Li2PdBr6 (P-31m)

The starting structure is a calculated one, made by putting other elements into a structure from the Materials Project or the Crystallography Open Database and relaxing it with the learned potential PET-OMat.

Method
The geometry is from HSE06+D3 (VASP, 520 eV cutoff) under symmetry constraints. Values from r2SCAN+D3(BJ) (our DFT code) and the machine-learned potential SevenNet-l3i5+D3(BJ) follow a separate relaxation.

Computing times, on virtual CPUs of a shared AMD EPYC server
Method | k-points | One run
HSE06+D3 (VASP) | 3×3×3 | not given
r2SCAN+D3(BJ) (our DFT code) | 4×4×4 | 21 s on 1 CPU
r2SCAN (our DFT code) | 4×4×4 | 14 s on 1 CPU
TASK (VASP) | 4×4×4 | not given
HSEsol (VASP) | 2×2×2 | not given
SevenNet-l3i5+D3(BJ) | n/a | under 1 s on 1 CPU
PBEsol+DMFT (w2dynamics) | 6×6×6 | not given
One run is the wall time to compute the 9-atom cell from scratch, at fixed geometry with those k-points, plus any analysis of its bands, orbitals and charges, which differs between methods. Semilocal runs correct the energies, forces and stresses of HSE06+D3 (VASP) for a coarse k-mesh, and a single run's time leaves them out. DMFT's k-points and times are for primitive cells, which can have fewer atoms, and one run covers its bands and all the iterations of its loop.

The formation energy's elemental references include the Br2 molecule. HSE06+D3 (VASP): In tests on layered crystals, this functional mostly had a layer's own lattice within 1%, but put the layers 2 to 3% too far apart. The HSE06+D3 k-mesh is coarse, which can put its gap about 0.05 eV off.

Structure
The crystal is trigonal, P-31m (No. 162), with a = 6.514 Å, c = 6.429 Å. Its sites are Li 2c (1/3, 2/3, 0); Br 6k (0, 0.3082, 0.224); Pd 1a (0, 0, 0).

Properties
Property | Method and value
Band gap (eV) | HSE06+D3 gives 2.18, r2SCAN+D3(BJ) gives 1.29
Formation energy (eV/atom) | r2SCAN+D3(BJ) gives −1.143, SevenNet-l3i5+D3(BJ) gives −1.044
Volume per atom (Å³) | HSE06+D3 gives 26.25, r2SCAN+D3(BJ) gives 25.30, SevenNet-l3i5+D3(BJ) gives 24.47
Bulk modulus (GPa) | SevenNet-l3i5+D3(BJ) gives 18
Harmonic-mean electron mass (m_e) | r2SCAN+D3(BJ) gives 2.035
Harmonic-mean hole mass (m_e) | r2SCAN+D3(BJ) gives 2.09

In HSE06+D3 the gap is indirect; the valence edge is mainly Br p. TASK in the program VASP disagrees on the harmonic-mean electron mass, giving 3.381 m_e. Local-orbital vdW-DF2 in the program SIESTA disagrees on the band gap, giving 0.71 eV. Dynamical mean-field theory (PBEsol+DMFT in w2dynamics; U = 5.2 eV and J = 0.7 eV on Pd d; a static U of 3 eV on Br p) describes the paramagnet at 600 K. Such results depend on U and J, and a gap is typically 0.6 eV off. The paramagnet is an insulator, whose states are 3% Pd d just below the gap and 28% just above. It has a gap of about 1.6 eV and no large unscreened d moment.

Stability
At 0 K, rVV10 in the program Quantum ESPRESSO finds no imaginary vibration at the zone centre, though LDA in our DFT code finds almost no stiffness against one strain.